Relaxed structures: IrCo

One point defect at a time was put into IrCo: Co vacancy; Ir-on-Co antisite; Ir vacancy. The perfect cell has 36 atoms. Its lattice was held, and the atoms relaxed.

IrCo (I41/amd), spin-polarized, relaxed in r2SCAN (doubtful):
{"group": "I4_1/amd", "origin": 2, "cell": {"a": 3.699, "c": 7.381}, "sites": [["Co", "4b", 0, 0.25, 0.375], ["Ir", "4a", 0, 0.25, 0.875]]}

A neutral Co vacancy in IrCo (I41/amd), 36-atom cell, spin-polarized, relaxed in PBEsol:
{"group": "I-4m2", "cell": {"a": 10.855, "c": 7.414}, "sites": [["Co", "2c", 0, 0.5, 0.25], ["Co", "8g", 0.1683, 0.1683, 0], ["Co", "8h", 0.167, 0.333, 0.75], ["Co", "8i", 0, 0.1658, 0.2501], ["Co", "8i", 0, 0.332, 0.5003], ["Ir", "2a", 0, 0, 0], ["Ir", "2d", 0, 0.5, 0.75], ["Ir", "8g", 0.1656, 0.1656, 0.5], ["Ir", "8h", 0.1664, 0.3336, 0.25], ["Ir", "8i", 0, 0.1646, 0.7476], ["Ir", "8i", 0, 0.332, 0.9987]]}

A neutral Co vacancy in IrCo (I41/amd), 36-atom cell, spin-polarized, relaxed in r2SCAN (doubtful):
{"group": "I-4m2", "cell": {"a": 11.097, "c": 7.381}, "sites": [["Co", "2c", 0, 0.5, 0.25], ["Co", "8g", 0.1687, 0.1687, 0], ["Co", "8h", 0.1672, 0.3328, 0.75], ["Co", "8i", 0, 0.1661, 0.2493], ["Co", "8i", 0, 0.3329, 0.4999], ["Ir", "2a", 0, 0, 0], ["Ir", "2d", 0, 0.5, 0.75], ["Ir", "8g", 0.1652, 0.1652, 0.5], ["Ir", "8h", 0.1663, 0.3337, 0.25], ["Ir", "8i", 0, 0.1645, 0.7473], ["Ir", "8i", 0, 0.3317, 0.9979]]}

A neutral Ir-on-Co antisite in IrCo (I41/amd), 36-atom cell, spin-polarized, relaxed in PBEsol:
{"group": "I-4m2", "cell": {"a": 10.855, "c": 7.414}, "sites": [["Co", "2c", 0, 0.5, 0.25], ["Co", "8g", 0.1656, 0.1656, 0], ["Co", "8h", 0.1663, 0.3337, 0.75], ["Co", "8i", 0, 0.168, 0.2485], ["Co", "8i", 0, 0.3338, 0.5001], ["Ir", "2a", 0, 0, 0], ["Ir", "2b", 0, 0, 0.5], ["Ir", "2d", 0, 0.5, 0.75], ["Ir", "8g", 0.1694, 0.1694, 0.5], ["Ir", "8h", 0.1665, 0.3335, 0.25], ["Ir", "8i", 0, 0.169, 0.7521], ["Ir", "8i", 0, 0.3346, 0.0009]]}

A neutral Ir-on-Co antisite in IrCo (I41/amd), 36-atom cell, spin-polarized, relaxed in r2SCAN (doubtful):
{"group": "I-4m2", "cell": {"a": 11.097, "c": 7.381}, "sites": [["Co", "2c", 0, 0.5, 0.25], ["Co", "8g", 0.1661, 0.1661, 0], ["Co", "8h", 0.1664, 0.3336, 0.75], ["Co", "8i", 0, 0.1684, 0.247], ["Co", "8i", 0, 0.3342, 0.4996], ["Ir", "2a", 0, 0, 0], ["Ir", "2b", 0, 0, 0.5], ["Ir", "2d", 0, 0.5, 0.75], ["Ir", "8g", 0.1683, 0.1683, 0.5], ["Ir", "8h", 0.167, 0.333, 0.25], ["Ir", "8i", 0, 0.169, 0.7529], ["Ir", "8i", 0, 0.3343, 0.0007]]}

A neutral Ir vacancy in IrCo (I41/amd), 36-atom cell, spin-polarized, relaxed in PBEsol:
{"group": "I-4m2", "cell": {"a": 10.855, "c": 7.414}, "sites": [["Co", "2b", 0, 0, 0.5], ["Co", "2d", 0, 0.5, 0.75], ["Co", "8g", 0.1645, 0.1645, 0], ["Co", "8h", 0.1672, 0.3328, 0.25], ["Co", "8i", 0, 0.1648, 0.7521], ["Co", "8i", 0, 0.3312, 0.4979], ["Ir", "2c", 0, 0.5, 0.25], ["Ir", "8g", 0.1669, 0.1669, 0.5], ["Ir", "8h", 0.1666, 0.3334, 0.75], ["Ir", "8i", 0, 0.1632, 0.2457], ["Ir", "8i", 0, 0.331, 0.0008]]}

A neutral Ir vacancy in IrCo (I41/amd), 36-atom cell, spin-polarized, relaxed in r2SCAN (doubtful):
{"group": "I-4m2", "cell": {"a": 11.097, "c": 7.381}, "sites": [["Co", "2b", 0, 0, 0.5], ["Co", "2d", 0, 0.5, 0.75], ["Co", "8g", 0.1628, 0.1628, 0], ["Co", "8h", 0.1671, 0.3329, 0.25], ["Co", "8i", 0, 0.1636, 0.753], ["Co", "8i", 0, 0.3323, 0.4967], ["Ir", "2c", 0, 0.5, 0.25], ["Ir", "8g", 0.1664, 0.1664, 0.5], ["Ir", "8h", 0.1665, 0.3335, 0.75], ["Ir", "8i", 0, 0.1653, 0.2462], ["Ir", "8i", 0, 0.3323, 0.0004]]}
